Relaxed structures: SnGe3O8

A uniaxial stress strained SnGe3O8 along [001]. Positive strain is tensile. Indices refer to the conventional cell of the ordered crystal (P2). The atoms and the rest of the lattice relaxed, so that the only stress is the imposed one.

SnGe3O8 (P2), relaxed in optB88-vdW (CP2K):
{"group": "P2", "cell": {"a": 4.484, "b": 5.533, "c": 4.977, "beta": 91.27}, "sites": [["Ge", "1b", 0, 0.8301, 0.5], ["Ge", "1c", 0.5, 0.6615, 0], ["Ge", "1d", 0.5, 0.3452, 0.5], ["O", "2e", 0.2377, 0.8782, 0.8236], ["O", "2e", 0.2391, 0.1085, 0.3482], ["O", "2e", 0.2608, 0.6101, 0.3234], ["O", "2e", 0.2883, 0.4002, 0.8176], ["Sn", "1a", 0, 0.1691, 0]]}

SnGe3O8 (P2), -2% uniaxial strain along [001], relaxed in PBEsol (VASP):
{"group": "P2", "cell": {"a": 4.477, "b": 5.473, "c": 4.813, "beta": 91.2}, "sites": [["Ge", "1b", 0, 0.8292, 0.5], ["Ge", "1c", 0.5, 0.6632, 0], ["Ge", "1d", 0.5, 0.3437, 0.5], ["O", "2e", 0.2365, 0.8784, 0.8243], ["O", "2e", 0.2401, 0.107, 0.3504], ["O", "2e", 0.2602, 0.6097, 0.3223], ["O", "2e", 0.2887, 0.4012, 0.8177], ["Sn", "1a", 0, 0.1713, 0]]}

SnGe3O8 (P2), -2% uniaxial strain along [001], relaxed in r2SCAN (VASP):
{"group": "P2", "cell": {"a": 4.472, "b": 5.465, "c": 4.81, "beta": 91.1}, "sites": [["Ge", "1b", 0, 0.8314, 0.5], ["Ge", "1c", 0.5, 0.6618, 0], ["Ge", "1d", 0.5, 0.3449, 0.5], ["O", "2e", 0.2358, 0.8778, 0.8251], ["O", "2e", 0.2391, 0.108, 0.3503], ["O", "2e", 0.2613, 0.6106, 0.3237], ["O", "2e", 0.288, 0.3998, 0.8195], ["Sn", "1a", 0, 0.1695, 0]]}

SnGe3O8 (P2), -2% uniaxial strain along [001], relaxed in optB88-vdW (CP2K):
{"group": "P2", "cell": {"a": 4.516, "b": 5.564, "c": 4.877, "beta": 91.11}, "sites": [["Ge", "1b", 0, 0.8261, 0.5], ["Ge", "1c", 0.5, 0.6643, 0], ["Ge", "1d", 0.5, 0.3413, 0.5], ["O", "2e", 0.2373, 0.8791, 0.8231], ["O", "2e", 0.2399, 0.1079, 0.3478], ["O", "2e", 0.2606, 0.6091, 0.3217], ["O", "2e", 0.2878, 0.4019, 0.8172], ["Sn", "1a", 0, 0.1722, 0]]}

SnGe3O8 (P2), -1% uniaxial strain along [001], relaxed in PBEsol (VASP):
{"group": "P2", "cell": {"a": 4.46, "b": 5.458, "c": 4.862, "beta": 91.29}, "sites": [["Ge", "1b", 0, 0.8309, 0.5], ["Ge", "1c", 0.5, 0.6618, 0], ["Ge", "1d", 0.5, 0.3454, 0.5], ["O", "2e", 0.2369, 0.878, 0.8242], ["O", "2e", 0.2396, 0.1075, 0.3504], ["O", "2e", 0.2601, 0.6101, 0.3227], ["O", "2e", 0.289, 0.4004, 0.8176], ["Sn", "1a", 0, 0.1699, 0]]}

SnGe3O8 (P2), -1% uniaxial strain along [001], relaxed in r2SCAN (VASP):
{"group": "P2", "cell": {"a": 4.455, "b": 5.45, "c": 4.859, "beta": 91.18}, "sites": [["Ge", "1b", 0, 0.8331, 0.5], ["Ge", "1c", 0.5, 0.6605, 0], ["Ge", "1d", 0.5, 0.3466, 0.5], ["O", "2e", 0.2361, 0.8774, 0.8249], ["O", "2e", 0.2385, 0.1086, 0.3503], ["O", "2e", 0.2612, 0.611, 0.3239], ["O", "2e", 0.2883, 0.3989, 0.8192], ["Sn", "1a", 0, 0.1681, 0]]}

SnGe3O8 (P2), -1% uniaxial strain along [001], relaxed in optB88-vdW (CP2K):
{"group": "P2", "cell": {"a": 4.5, "b": 5.548, "c": 4.927, "beta": 91.19}, "sites": [["Ge", "1b", 0, 0.8281, 0.5], ["Ge", "1c", 0.5, 0.6629, 0], ["Ge", "1d", 0.5, 0.3433, 0.5], ["O", "2e", 0.2376, 0.8787, 0.8233], ["O", "2e", 0.2395, 0.1082, 0.348], ["O", "2e", 0.2606, 0.6094, 0.3225], ["O", "2e", 0.2881, 0.4011, 0.8173], ["Sn", "1a", 0, 0.1707, 0]]}

SnGe3O8 (P2), +1% uniaxial strain along [001], relaxed in PBEsol (VASP):
{"group": "P2", "cell": {"a": 4.427, "b": 5.431, "c": 4.961, "beta": 91.45}, "sites": [["Ge", "1b", 0, 0.8343, 0.5], ["Ge", "1c", 0.5, 0.6592, 0], ["Ge", "1d", 0.5, 0.3487, 0.5], ["O", "2e", 0.2376, 0.8772, 0.8244], ["O", "2e", 0.2384, 0.1086, 0.3504], ["O", "2e", 0.2599, 0.6109, 0.3238], ["O", "2e", 0.2896, 0.3986, 0.8175], ["Sn", "1a", 0, 0.1672, 0]]}

SnGe3O8 (P2), +1% uniaxial strain along [001], relaxed in r2SCAN (VASP):
{"group": "P2", "cell": {"a": 4.421, "b": 5.425, "c": 4.957, "beta": 91.33}, "sites": [["Ge", "1b", 0, 0.8362, 0.5], ["Ge", "1c", 0.5, 0.6579, 0], ["Ge", "1d", 0.5, 0.3497, 0.5], ["O", "2e", 0.2368, 0.8766, 0.8248], ["O", "2e", 0.2375, 0.1097, 0.3502], ["O", "2e", 0.261, 0.612, 0.3247], ["O", "2e", 0.2889, 0.3971, 0.8189], ["Sn", "1a", 0, 0.1654, 0]]}

SnGe3O8 (P2), +1% uniaxial strain along [001], relaxed in optB88-vdW (CP2K):
{"group": "P2", "cell": {"a": 4.469, "b": 5.52, "c": 5.027, "beta": 91.35}, "sites": [["Ge", "1b", 0, 0.8319, 0.5], ["Ge", "1c", 0.5, 0.6602, 0], ["Ge", "1d", 0.5, 0.3469, 0.5], ["O", "2e", 0.2381, 0.8779, 0.8239], ["O", "2e", 0.2387, 0.1089, 0.3484], ["O", "2e", 0.2607, 0.6105, 0.3241], ["O", "2e", 0.2887, 0.3993, 0.8178], ["Sn", "1a", 0, 0.1677, 0]]}

SnGe3O8 (P2), +2% uniaxial strain along [001], relaxed in PBEsol (VASP):
{"group": "P2", "cell": {"a": 4.411, "b": 5.42, "c": 5.01, "beta": 91.54}, "sites": [["Ge", "1b", 0, 0.8358, 0.5], ["Ge", "1c", 0.5, 0.6579, 0], ["Ge", "1d", 0.5, 0.3502, 0.5], ["O", "2e", 0.2379, 0.1092, 0.3505], ["O", "2e", 0.238, 0.8768, 0.8246], ["O", "2e", 0.2598, 0.6114, 0.3245], ["O", "2e", 0.29, 0.3977, 0.8176], ["Sn", "1a", 0, 0.1658, 0]]}

SnGe3O8 (P2), +2% uniaxial strain along [001], relaxed in r2SCAN (VASP):
{"group": "P2", "cell": {"a": 4.404, "b": 5.413, "c": 5.006, "beta": 91.4}, "sites": [["Ge", "1b", 0, 0.8377, 0.5], ["Ge", "1c", 0.5, 0.6567, 0], ["Ge", "1d", 0.5, 0.3511, 0.5], ["O", "2e", 0.237, 0.1103, 0.3503], ["O", "2e", 0.2371, 0.8762, 0.8249], ["O", "2e", 0.2609, 0.6125, 0.3253], ["O", "2e", 0.2893, 0.3963, 0.8189], ["Sn", "1a", 0, 0.1641, 0]]}

SnGe3O8 (P2), +2% uniaxial strain along [001], relaxed in optB88-vdW (CP2K):
{"group": "P2", "cell": {"a": 4.454, "b": 5.508, "c": 5.076, "beta": 91.43}, "sites": [["Ge", "1b", 0, 0.8335, 0.5], ["Ge", "1c", 0.5, 0.659, 0], ["Ge", "1d", 0.5, 0.3485, 0.5], ["O", "2e", 0.2383, 0.1093, 0.3486], ["O", "2e", 0.2385, 0.8776, 0.8242], ["O", "2e", 0.2604, 0.6108, 0.3249], ["O", "2e", 0.289, 0.3986, 0.8181], ["Sn", "1a", 0, 0.1663, 0]]}

SnGe3O8 (P2), +2% uniaxial strain along [001], other dimensions held, relaxed in PBEsol (VASP):
{"group": "P2", "cell": {"a": 4.444, "b": 5.444, "c": 5.01, "beta": 91.4}, "sites": [["Ge", "1b", 0, 0.8354, 0.5], ["Ge", "1c", 0.5, 0.6582, 0], ["Ge", "1d", 0.5, 0.3497, 0.5], ["O", "2e", 0.237, 0.8764, 0.8246], ["O", "2e", 0.2374, 0.1096, 0.3503], ["O", "2e", 0.2607, 0.6116, 0.3246], ["O", "2e", 0.2906, 0.3977, 0.8179], ["Sn", "1a", 0, 0.166, 0]]}

SnGe3O8 (P2), +2% uniaxial strain along [001], other dimensions held, relaxed in r2SCAN (VASP):
{"group": "P2", "cell": {"a": 4.437, "b": 5.437, "c": 5.006, "beta": 91.28}, "sites": [["Ge", "1b", 0, 0.8373, 0.5], ["Ge", "1c", 0.5, 0.657, 0], ["Ge", "1d", 0.5, 0.3506, 0.5], ["O", "2e", 0.2361, 0.8757, 0.825], ["O", "2e", 0.2364, 0.1107, 0.3501], ["O", "2e", 0.2618, 0.6127, 0.3255], ["O", "2e", 0.29, 0.3962, 0.8192], ["Sn", "1a", 0, 0.1642, 0]]}

SnGe3O8 (P2), +2% uniaxial strain along [001], other dimensions held, relaxed in optB88-vdW (CP2K):
{"group": "P2", "cell": {"a": 4.484, "b": 5.533, "c": 5.076, "beta": 91.3}, "sites": [["Ge", "1b", 0, 0.8329, 0.5], ["Ge", "1c", 0.5, 0.6594, 0], ["Ge", "1d", 0.5, 0.348, 0.5], ["O", "2e", 0.2377, 0.8773, 0.8241], ["O", "2e", 0.238, 0.1096, 0.3483], ["O", "2e", 0.2611, 0.611, 0.3248], ["O", "2e", 0.2895, 0.3986, 0.8182], ["Sn", "1a", 0, 0.1666, 0]]}
